PbFeBO4 (Pnma)

The starting structure is Materials Project mp-20028.

VASP relaxed the atoms and the lattice in PBE+U, with PBE PAW potentials (B, O, Fe_pv, Pb_d), a 520 eV cutoff, Gaussian smearing of 0.05 eV, U = 5.3 eV on Fe d and 3×4×3 k-points along the computed cell's own vectors. r2SCAN was run once at that geometry, with no U, from the same starting spins. The spins are collinear and spin–orbit coupling is left out, so no moment has an orbital part. An atom's moment is the part within a sphere round it, so the atoms' moments needn't add up to the cell's. In a test, such moments on V to Ni lay typically 0.2 to 0.4 μB from measured ordered moments. In a test, a search of spin orders like the one below ended with antiparallel spins for three in four known antiferromagnets, and with parallel ones for seven in eight ferromagnets.

Computing times, on virtual CPUs of a shared server
Method | k-points | Work | Runs | Total CPU time
PBE+U (VASP) | 3×4×3 | 1 cell of 28 atoms, relaxed | 7 | 2.8 h
r2SCAN (VASP) | 3×4×3 | 1 cell of 28 atoms, fixed geometry | 1 | 73 min
A total includes any relaxation, mostly from another method's geometry, and further runs for band edges, spin states, other properties or references, whose cells and meshes can differ.

The PBE+U formation energy is against the pure elements, each relaxed by the same method but with no U on Fe. It includes the fitted corrections of Wang et al. (2021) that the Materials Project uses: −0.687 eV for each O and −2.256 eV for each Fe. In a test on known compounds, such values lay typically 0.05 eV per atom from measured enthalpies, and over 0.18 in one case of ten. It doesn't show whether the crystal is stable against other compounds.

The crystal is orthorhombic (Pnma). Its 28-atom cell in POSCAR format:
PbFeBO4
1.0
7.2848 0 0
0 6.0848 0
0 0 8.3371
B O Fe Pb
4 16 4 4
Direct
0.7798 0.25 0.2674
0.2798 0.25 0.2326
0.7202 0.75 0.7674
0.2202 0.75 0.7326
0.3325 0.0526 0.3036
0.6675 0.5526 0.6964
0.8325 0.4474 0.1964
0.1675 0.9474 0.8036
0.1784 0.25 0.0916
0.3216 0.75 0.5916
0.8216 0.75 0.9084
0.6784 0.25 0.4084
0.901 0.25 0.8816
0.099 0.75 0.1184
0.401 0.25 0.6184
0.599 0.75 0.3816
0.8325 0.0526 0.1964
0.1675 0.5526 0.8036
0.3325 0.4474 0.3036
0.6675 0.9474 0.6964
0.5 0 0.5
0.5 0.5 0.5
0 0.5 0
0 0 0
0.5774 0.25 0.8585
0.4226 0.75 0.1415
0.0774 0.25 0.6415
0.9226 0.75 0.3585

Spin moments in μB, in the same order of atoms:
PBE+U: 0.00 0.00 0.00 0.00 0.07 −0.07 0.07 −0.07 0.00 0.00 0.00 0.00 0.00 0.00 0.00 0.00 −0.07 0.07 −0.07 0.07 4.31 −4.31 4.31 −4.31 0.00 0.00 0.00 0.00
r2SCAN: 0.00 0.00 0.00 0.00 0.09 −0.09 0.09 −0.09 0.00 0.00 0.00 0.00 0.00 0.00 0.00 0.00 −0.09 0.09 −0.09 0.09 4.13 −4.13 4.13 −4.13 0.00 0.00 0.00 0.00

Net spin moment of the 28-atom cell: PBE+U gives 0.00 μB, r2SCAN gives 0.00 μB
Formation energy: PBE+U gives −2.097 eV/atom
Volume: PBE+U gives 13.20 Å³ per atom

In PBE+U the state given has antiparallel spins that cancel, and a gap at the computed k-points. Its spins started with sizes of 5 μB on Fe. The crystal was first relaxed from a start with parallel spins, and two other patterns of signs were then tried at that geometry. The lower lay 25 meV per atom of Fe below the first state, so it was relaxed in its turn and is the one given. The first had parallel spins, with a net moment of 20.00 μB for this cell. An order that wasn't tried may lie lower. The relaxation kept the symmetry of the atoms and their starting spins. Any distortions of under 0.02 Å were then averaged out.

The measured lattice constant b is 5.9412 Å at 293 K (Park et al., 2003; the middle of 3 reports), while PBE+U gives 6.085 Å. The measured lattice constant a is 7.0089 Å (Park, 2002; the middle of 3 reports), while PBE+U gives 7.285 Å. The measured lattice constant c is 8.3339 Å at 293 K (Park et al., 2003; the middle of 3 reports), while PBE+U gives 8.337 Å.